Relaxed structures: V4InC2As

In V4InC2As, one V atom in 16 (site 2 of 2) was replaced by Ti or Cr. All runs used one cell of 32 atoms, in which the atoms and the lattice relaxed.

V4InC2As (P-6m2), relaxed in SOGGA (VASP):
{"group": "P-6m2", "cell": {"a": 3.013, "c": 12.376}, "sites": [["As", "1d", "1/3", "2/3", 0.5], ["C", "2i", "2/3", "1/3", 0.2672], ["In", "1a", 0, 0, 0], ["V", "2g", 0, 0, 0.3551], ["V", "2h", "1/3", "2/3", 0.1856]]}

V4InC2As (P-6m2), relaxed in r2SCAN+rVV10 (our DFT code):
{"group": "P-6m2", "cell": {"a": 3.045, "c": 12.364}, "sites": [["As", "1d", "1/3", "2/3", 0.5], ["C", "2i", "2/3", "1/3", 0.2675], ["In", "1a", 0, 0, 0], ["V", "2g", 0, 0, 0.3562], ["V", "2h", "1/3", "2/3", 0.1866]]}

Ti substituting for V (site 2 of 2) in V4InC2As (P-6m2), 1 in 16, relaxed in r2SCAN (our DFT code):
{"group": "P3m1", "cell": {"a": 6.131, "c": 12.404}, "sites": [["As", "1a", 0, 0, 0.4997], ["As", "3d", 0.5003, 0.0005, 0.501], ["C", "1c", "2/3", "1/3", 0.2684], ["C", "1c", "2/3", "1/3", 0.7317], ["C", "3d", 0.1663, 0.3326, 0.7317], ["C", "3d", 0.1681, 0.3361, 0.2701], ["In", "1b", "1/3", "2/3", 0.0008], ["In", "3d", 0.3371, 0.1686, 0.9975], ["Ti", "1a", 0, 0, 0.1826], ["V", "1a", 0, 0, 0.8129], ["V", "1b", "1/3", "2/3", 0.357], ["V", "1b", "1/3", "2/3", 0.6426], ["V", "3d", 0.0005, 0.5002, 0.8114], ["V", "3d", 0.0011, 0.5005, 0.1891], ["V", "3d", 0.3334, 0.1667, 0.6436], ["V", "3d", 0.3335, 0.1667, 0.357]]}

Ti substituting for V (site 2 of 2) in V4InC2As (P-6m2), 1 in 16, relaxed in PBEsol (our DFT code):
{"group": "P3m1", "cell": {"a": 6.063, "c": 12.399}, "sites": [["As", "1a", 0, 0, 0.4997], ["As", "3d", 0.5004, 0.0007, 0.5009], ["C", "1c", "2/3", "1/3", 0.2678], ["C", "1c", "2/3", "1/3", 0.7321], ["C", "3d", 0.1664, 0.3327, 0.7323], ["C", "3d", 0.1681, 0.3361, 0.2695], ["In", "1b", "1/3", "2/3", 0.0006], ["In", "3d", 0.3369, 0.1684, 0.9976], ["Ti", "1a", 0, 0, 0.1815], ["V", "1a", 0, 0, 0.8142], ["V", "1b", "1/3", "2/3", 0.3565], ["V", "1b", "1/3", "2/3", 0.6437], ["V", "3d", 0.0004, 0.5002, 0.8127], ["V", "3d", 0.0013, 0.5006, 0.1875], ["V", "3d", 0.3332, 0.1666, 0.6447], ["V", "3d", 0.3335, 0.1668, 0.3561]]}

Ti substituting for V (site 2 of 2) in V4InC2As (P-6m2), 1 in 16, relaxed in SOGGA (VASP):
{"group": "P3m1", "cell": {"a": 6.041, "c": 12.402}, "sites": [["As", "1a", 0, 0, 0.4998], ["As", "3d", 0.5004, 0.0008, 0.5009], ["C", "1c", "2/3", "1/3", 0.2677], ["C", "1c", "2/3", "1/3", 0.7322], ["C", "3d", 0.1664, 0.3327, 0.7323], ["C", "3d", 0.1681, 0.3361, 0.2695], ["In", "1b", "1/3", "2/3", 0.0005], ["In", "3d", 0.3368, 0.1684, 0.9976], ["Ti", "1a", 0, 0, 0.1812], ["V", "1a", 0, 0, 0.8146], ["V", "1b", "1/3", "2/3", 0.3564], ["V", "1b", "1/3", "2/3", 0.6439], ["V", "3d", 0.0004, 0.5002, 0.8131], ["V", "3d", 0.0013, 0.5007, 0.187], ["V", "3d", 0.3332, 0.1666, 0.6448], ["V", "3d", 0.3336, 0.1668, 0.3559]]}

Ti substituting for V (site 2 of 2) in V4InC2As (P-6m2), 1 in 16, relaxed in r2SCAN+rVV10 (our DFT code):
{"group": "P3m1", "cell": {"a": 6.113, "c": 12.375}, "sites": [["As", "1a", 0, 0, 0.4997], ["As", "3d", 0.5003, 0.0005, 0.5009], ["C", "1c", "2/3", "1/3", 0.2681], ["C", "1c", "2/3", "1/3", 0.7319], ["C", "3d", 0.1663, 0.3326, 0.732], ["C", "3d", 0.1681, 0.3361, 0.2699], ["In", "1b", "1/3", "2/3", 0.0007], ["In", "3d", 0.3372, 0.1686, 0.9975], ["Ti", "1a", 0, 0, 0.182], ["V", "1a", 0, 0, 0.8136], ["V", "1b", "1/3", "2/3", 0.357], ["V", "1b", "1/3", "2/3", 0.6426], ["V", "3d", 0.0005, 0.5003, 0.812], ["V", "3d", 0.0011, 0.5005, 0.1884], ["V", "3d", 0.3334, 0.1667, 0.6436], ["V", "3d", 0.3335, 0.1667, 0.357]]}

Ti substituting for V (site 2 of 2) in V4InC2As (P-6m2), 1 in 16, relaxed in HSE06 (our DFT code):
{"group": "P3m1", "cell": {"a": 6.085, "c": 12.317}, "sites": [["As", "1a", 0, 0, 0.4996], ["As", "3d", 0.5001, 0.0003, 0.5012], ["C", "1c", "2/3", "1/3", 0.2685], ["C", "1c", "2/3", "1/3", 0.7317], ["C", "3d", 0.1662, 0.3325, 0.7316], ["C", "3d", 0.1683, 0.3365, 0.2705], ["In", "1b", "1/3", "2/3", 0.0013], ["In", "3d", 0.3369, 0.1685, 0.9971], ["Ti", "1a", 0, 0, 0.1836], ["V", "1a", 0, 0, 0.8122], ["V", "1b", "1/3", "2/3", 0.357], ["V", "1b", "1/3", "2/3", 0.6414], ["V", "3d", 0.001, 0.5005, 0.1904], ["V", "3d", 0.0011, 0.5005, 0.8109], ["V", "3d", 0.3331, 0.1665, 0.3575], ["V", "3d", 0.3339, 0.1669, 0.6425]]}

Cr substituting for V (site 2 of 2) in V4InC2As (P-6m2), 1 in 16, relaxed in r2SCAN (our DFT code):
{"group": "P3m1", "cell": {"a": 6.1, "c": 12.378}, "sites": [["As", "1a", 0, 0, 0.4999], ["As", "3d", 0.0001, 0.5, 0.4993], ["C", "1c", "2/3", "1/3", 0.2669], ["C", "1c", "2/3", "1/3", 0.7325], ["C", "3d", 0.1663, 0.3325, 0.2664], ["C", "3d", 0.1669, 0.3337, 0.7325], ["Cr", "1a", 0, 0, 0.1908], ["In", "1b", "1/3", "2/3", 0.9999], ["In", "3d", 0.3306, 0.1653, 0.0016], ["V", "1a", 0, 0, 0.8125], ["V", "1b", "1/3", "2/3", 0.3564], ["V", "1b", "1/3", "2/3", 0.6446], ["V", "3d", 0, 0.5, 0.1865], ["V", "3d", 0.3332, 0.1666, 0.6438], ["V", "3d", 0.3332, 0.1666, 0.3551], ["V", "3d", 0.5001, 0.0002, 0.8136]]}

Cr substituting for V (site 2 of 2) in V4InC2As (P-6m2), 1 in 16, relaxed in PBEsol (our DFT code):
{"group": "P3m1", "cell": {"a": 6.04, "c": 12.357}, "sites": [["As", "1a", 0, 0, 0.4999], ["As", "3d", 0.0001, 0.5, 0.4993], ["C", "1c", "2/3", "1/3", 0.2665], ["C", "1c", "2/3", "1/3", 0.733], ["C", "3d", 0.1662, 0.3324, 0.266], ["C", "3d", 0.1668, 0.3337, 0.733], ["Cr", "1a", 0, 0, 0.1894], ["In", "1b", "1/3", "2/3", 0.9999], ["In", "3d", 0.3309, 0.1654, 0.0015], ["V", "1a", 0, 0, 0.8138], ["V", "1b", "1/3", "2/3", 0.3553], ["V", "1b", "1/3", "2/3", 0.6455], ["V", "3d", 0.3332, 0.1666, 0.6448], ["V", "3d", 0.3332, 0.1666, 0.3542], ["V", "3d", 0.5001, 0.0001, 0.1854], ["V", "3d", 0.5001, 0.0002, 0.8147]]}

Cr substituting for V (site 2 of 2) in V4InC2As (P-6m2), 1 in 16, relaxed in SOGGA (VASP):
{"group": "P3m1", "cell": {"a": 6.018, "c": 12.358}, "sites": [["As", "1a", 0, 0, 0.4999], ["As", "3d", 0.0001, 0.5, 0.4993], ["C", "1c", "2/3", "1/3", 0.2665], ["C", "1c", "2/3", "1/3", 0.7331], ["C", "3d", 0.1662, 0.3323, 0.2659], ["C", "3d", 0.1668, 0.3337, 0.7331], ["Cr", "1a", 0, 0, 0.1888], ["In", "1b", "1/3", "2/3", 0.9999], ["In", "3d", 0.3309, 0.1654, 0.0015], ["V", "1a", 0, 0, 0.8142], ["V", "1b", "1/3", "2/3", 0.3552], ["V", "1b", "1/3", "2/3", 0.6456], ["V", "3d", 0.3331, 0.1666, 0.6449], ["V", "3d", 0.3332, 0.1666, 0.3541], ["V", "3d", 0.5001, 0.0001, 0.1851], ["V", "3d", 0.5001, 0.0002, 0.8152]]}

Cr substituting for V (site 2 of 2) in V4InC2As (P-6m2), 1 in 16, relaxed in r2SCAN+rVV10 (our DFT code):
{"group": "P3m1", "cell": {"a": 6.081, "c": 12.35}, "sites": [["As", "1a", 0, 0, 0.4998], ["As", "3d", 0.0001, 0.5, 0.4993], ["C", "1c", "2/3", "1/3", 0.2667], ["C", "1c", "2/3", "1/3", 0.7328], ["C", "3d", 0.1663, 0.3325, 0.2662], ["C", "3d", 0.1669, 0.3337, 0.7328], ["Cr", "1a", 0, 0, 0.1901], ["In", "1b", "1/3", "2/3", 0.9999], ["In", "3d", 0.3305, 0.1653, 0.0016], ["V", "1a", 0, 0, 0.8132], ["V", "1b", "1/3", "2/3", 0.3564], ["V", "1b", "1/3", "2/3", 0.6446], ["V", "3d", 0, 0.5, 0.1858], ["V", "3d", 0.3332, 0.1666, 0.6438], ["V", "3d", 0.3332, 0.1666, 0.355], ["V", "3d", 0.5001, 0.0002, 0.8143]]}

Cr substituting for V (site 2 of 2) in V4InC2As (P-6m2), 1 in 16, relaxed in HSE06 (our DFT code):
{"group": "P3m1", "cell": {"a": 6.049, "c": 12.294}, "sites": [["As", "1a", 0, 0, 0.4997], ["As", "3d", 0, 0.5, 0.4993], ["C", "1c", "2/3", "1/3", 0.2672], ["C", "1c", "2/3", "1/3", 0.732], ["C", "3d", 0.1665, 0.333, 0.2668], ["C", "3d", 0.167, 0.334, 0.7322], ["Cr", "1a", 0, 0, 0.1922], ["In", "1b", "1/3", "2/3", 0.9997], ["In", "3d", 0.3298, 0.1649, 0.0017], ["V", "1a", 0, 0, 0.8118], ["V", "1b", "1/3", "2/3", 0.3577], ["V", "1b", "1/3", "2/3", 0.6436], ["V", "3d", 0.3334, 0.1667, 0.6427], ["V", "3d", 0.3338, 0.1669, 0.3563], ["V", "3d", 0.5001, 0.0001, 0.187], ["V", "3d", 0.5002, 0.0003, 0.8127]]}
